Relaxed structures: Bi2Sb2STe5

In Bi2Sb2STe5, one Te atom in 15 (site 5 of 5) was replaced by As, Se or I. All runs used one cell of 30 atoms, in which the atoms and the lattice relaxed.

As substituting for Te (site 5 of 5) in Bi2Sb2STe5 (Cm), 1 in 15, relaxed in r2SCAN+D3(BJ) (VASP):
30
Lattice="0.0168 -7.3387 -0.0041 -6.3639 -3.6548 0.0041 2.1449 -1.2383 -20.2201" pbc="T T T"
Te -2.091 -8.581 -20.008
Te -4.228 -4.888 -20.014
Te 0.039 -4.892 -20.008
Sb -4.063 -7.279 -17.915
Sb -0.089 -7.278 -17.926
Sb -2.075 -3.836 -17.915
As -2.071 -6.133 -16.416
Te -4.192 -9.794 -16.313
Te 0.039 -2.467 -16.313
S -2.109 -8.527 -13.741
S -4.223 -4.891 -13.737
S -0.017 -4.904 -13.741
Bi -4.22 -7.329 -12.42
Bi 0.013 -7.337 -12.421
Bi -2.11 -3.675 -12.42
Te -2.11 -6.111 -10.351
Te -4.223 -9.775 -10.325
Te 0.007 -2.449 -10.325
Sb -2.09 -8.573 -8.306
Sb -4.232 -4.885 -8.296
Sb 0.032 -4.897 -8.306
Te -4.218 -7.341 -6.591
Te 0.032 -7.347 -6.591
Te -2.099 -3.67 -6.591
Te -4.238 -9.785 -3.683
Te -2.136 -6.096 -3.693
Te 0.008 -2.43 -3.683
Bi -2.105 -8.551 -1.903
Bi 0.006 -4.895 -1.903
Bi -4.244 -4.879 -1.773

As substituting for Te (site 5 of 5) in Bi2Sb2STe5 (Cm), 1 in 15, relaxed in rev-vdW-DF2 (VASP):
30
Lattice="0.02 -7.388 -0.0044 -6.4082 -3.6767 0.0044 2.1625 -1.2485 -19.9076" pbc="T T T"
Te -2.097 -8.645 -19.715
Te -4.258 -4.918 -19.716
Te 0.05 -4.926 -19.715
Sb -4.089 -7.325 -17.579
Sb -0.085 -7.327 -17.586
Sb -2.088 -3.861 -17.579
Te -4.215 -9.86 -15.971
As -2.084 -6.173 -16.035
Te 0.043 -2.484 -15.971
S -2.119 -8.576 -13.628
S -4.248 -4.924 -13.623
S -0.021 -4.941 -13.628
Bi -4.255 -7.377 -12.274
Bi 0.016 -7.386 -12.272
Bi -2.127 -3.692 -12.274
Te -4.247 -9.84 -10.182
Te -2.121 -6.152 -10.21
Te 0.01 -2.467 -10.182
Sb -2.104 -8.627 -8.136
Sb -4.263 -4.915 -8.124
Sb 0.031 -4.929 -8.136
Te -4.241 -7.392 -6.398
Te 0.037 -7.398 -6.395
Te -2.107 -3.696 -6.398
Te -4.264 -9.849 -3.72
Te -2.149 -6.136 -3.728
Te 0.009 -2.447 -3.72
Bi -2.113 -8.611 -1.899
Bi 0.013 -4.929 -1.899
Bi -4.269 -4.912 -1.78

Se substituting for Te (site 5 of 5) in Bi2Sb2STe5 (Cm), 1 in 15, relaxed in r2SCAN+D3(BJ) (VASP):
30
Lattice="0.0018 -7.3866 -0.0019 -6.3979 -3.6917 0.0019 2.1418 -1.2366 -20.232" pbc="T T T"
Te -2.121 -8.653 -19.998
Te -4.278 -4.916 -19.996
Te 0.037 -4.916 -19.998
Sb -4.206 -7.368 -17.991
Sb -0.027 -7.37 -17.996
Sb -2.118 -3.752 -17.991
Se -2.116 -6.164 -16.563
Te -4.25 -9.856 -16.33
Te 0.015 -2.47 -16.33
S -2.131 -8.589 -13.705
S -4.242 -4.936 -13.702
S -0.023 -4.939 -13.705
Bi -4.257 -7.38 -12.416
Bi -0.009 -7.38 -12.415
Bi -2.133 -3.702 -12.416
Te -4.261 -9.847 -10.319
Te -2.131 -6.155 -10.348
Te 0.002 -2.464 -10.319
Sb -2.129 -8.628 -8.324
Sb -4.273 -4.918 -8.32
Sb 0.012 -4.921 -8.324
Te -4.262 -7.391 -6.621
Te 0.007 -7.39 -6.615
Te -2.126 -3.692 -6.621
Te -4.264 -9.858 -3.64
Te -2.141 -6.15 -3.644
Te 0.009 -2.457 -3.64
Bi -2.128 -8.619 -1.853
Bi 0.004 -4.926 -1.853
Bi -4.262 -4.925 -1.836

Se substituting for Te (site 5 of 5) in Bi2Sb2STe5 (Cm), 1 in 15, relaxed in rev-vdW-DF2 (VASP):
30
Lattice="0.0013 -7.4466 -0.0023 -6.4496 -3.7222 0.0023 2.1609 -1.2476 -19.89" pbc="T T T"
Te -2.136 -8.727 -19.667
Te 0.042 -4.955 -19.667
Te 2.137 -1.234 -19.668
Sb -4.236 -7.428 -17.639
Sb -0.029 -7.429 -17.646
Sb -2.133 -3.787 -17.639
Se -2.131 -6.216 -16.181
Te -4.282 -9.938 -15.965
Te 0.017 -2.492 -15.965
S -2.147 -8.663 -13.556
S -4.281 -4.974 -13.552
S -0.019 -4.978 -13.556
Bi -4.295 -7.444 -12.247
Bi -0.004 -7.444 -12.244
Bi -2.15 -3.727 -12.247
Te -4.295 -9.927 -10.154
Te -2.149 -6.205 -10.178
Te 0.002 -2.486 -10.154
Sb -2.145 -8.695 -8.146
Sb -4.305 -4.961 -8.141
Sb 0.01 -4.963 -8.146
Te -4.294 -7.452 -6.42
Te 0.007 -7.45 -6.412
Te -2.142 -3.724 -6.42
Te -4.3 -9.939 -3.67
Te -2.159 -6.199 -3.673
Te 0.009 -2.476 -3.67
Bi -2.146 -8.69 -1.862
Bi 0.004 -4.965 -1.862
Bi -4.297 -4.965 -1.84

I substituting for Te (site 5 of 5) in Bi2Sb2STe5 (Cm), 1 in 15, relaxed in r2SCAN+D3(BJ) (VASP):
30
Lattice="0.0798 -7.4532 0.0125 -6.4946 -3.6575 -0.0125 2.1356 -1.233 -20.0208" pbc="T T T"
Te -2.109 -8.651 -19.8
Te 0.023 -4.959 -19.8
Te -4.313 -4.917 -19.84
Sb -4.431 -7.497 -17.944
Sb 0.228 -7.539 -17.9
Sb -2.138 -3.525 -17.944
Te -4.274 -9.877 -16.219
I -2.183 -6.147 -16.163
Te 0.002 -2.471 -16.219
S -2.141 -8.667 -13.482
S -4.398 -4.868 -13.488
S 0.021 -4.923 -13.482
Bi -4.377 -7.358 -12.231
Bi -0.003 -7.405 -12.213
Bi -2.231 -3.641 -12.231
Te -4.285 -9.867 -10.189
Te -2.144 -6.169 -10.164
Te -0.013 -2.466 -10.189
Sb -2.104 -8.65 -8.217
Sb 0.025 -4.964 -8.217
Sb -4.313 -4.917 -8.226
Te -4.296 -7.392 -6.562
Te -2.161 -3.694 -6.562
Te 0.062 -7.443 -6.549
Te -4.254 -9.875 -3.621
Te -2.081 -6.206 -3.62
Te 0.01 -2.489 -3.621
Bi -4.334 -4.905 -1.984
Bi -2.096 -8.661 -1.839
Bi 0.038 -4.965 -1.839

I substituting for Te (site 5 of 5) in Bi2Sb2STe5 (Cm), 1 in 15, relaxed in rev-vdW-DF2 (VASP):
30
Lattice="0.056 -7.5179 0.01 -6.5387 -3.7104 -0.01 2.1526 -1.2428 -19.6827" pbc="T T T"
Te -2.144 -8.731 -19.486
Te -4.344 -4.978 -19.512
Te 0.007 -5.006 -19.486
Sb -4.477 -7.568 -17.601
Sb 0.197 -7.6 -17.574
Sb -2.167 -3.567 -17.601
Te -4.326 -9.979 -15.852
Te -0.003 -2.493 -15.852
I -2.194 -6.219 -15.834
S -2.171 -8.756 -13.326
S 0.015 -4.97 -13.326
S -4.42 -4.934 -13.327
Bi -4.398 -7.446 -12.054
Bi -2.233 -3.697 -12.054
Bi -0.016 -7.477 -12.038
Te -4.336 -9.969 -10.008
Te -2.172 -6.232 -9.99
Te -0.017 -2.488 -10.008
Sb -2.145 -8.735 -8.035
Sb -4.356 -4.971 -8.04
Sb 0.01 -5.003 -8.035
Te -4.341 -7.474 -6.347
Te 0.04 -7.508 -6.331
Te -2.181 -3.732 -6.347
Te -4.299 -9.98 -3.667
Te -2.111 -6.267 -3.668
Te 0.011 -2.516 -3.667
Bi -4.355 -4.971 -1.989
Bi -2.127 -8.751 -1.861
Bi 0.032 -5.011 -1.861
